Relaxed structures: Ni4AgZn5

The amount of Fe in Ni4AgZn5 was varied, by putting it in place of one Ni atom (site 2 of 2) in cells of 20 and 10 atoms. In each cell the atoms and the lattice relaxed.

Fe substituting for Ni (site 2 of 2) in Ni4AgZn5 (P4/mmm), 12.5% Fe, spin-polarized, relaxed in PBE (VASP):
20
Lattice="-2.752 2.752 0 -2.752 -2.752 0 2.752 0 17.1562" pbc="T T T"
Ag 0 0 0.017
Zn -1.376 -1.376 2.1
Zn -1.376 1.376 2.1
Ni -2.752 0 3.689
Ni 0 0 3.7
Zn -1.376 -1.376 5.316
Zn -1.376 1.376 5.316
Ni -2.752 0 6.963
Fe 0 0 6.966
Zn -1.376 -1.376 8.618
Zn -1.376 1.376 8.618
Ni -2.752 0 10.236
Ni 0 0 10.222
Zn -1.376 -1.376 11.819
Zn -1.376 1.376 11.819
Ni -2.752 0 13.436
Ni 0 0 13.436
Zn -1.376 -1.376 15.037
Zn -1.376 1.376 15.037
Ag 0 0 17.119

Fe substituting for Ni (site 2 of 2) in Ni4AgZn5 (P4/mmm), 25% Fe, spin-polarized, relaxed in PBE (VASP):
10
Lattice="2.7157 0 0 0 2.7157 0 0 0 17.7025" pbc="T T T"
Zn 1.358 1.358 2.12
Ni 0 0 3.752
Zn 1.358 1.358 5.411
Fe 0 0 7.179
Zn 1.358 1.358 8.96
Ni 0 0 10.609
Zn 1.358 1.358 12.24
Ni 0 0 13.893
Zn 1.358 1.358 15.527
Ag 0 0 17.674
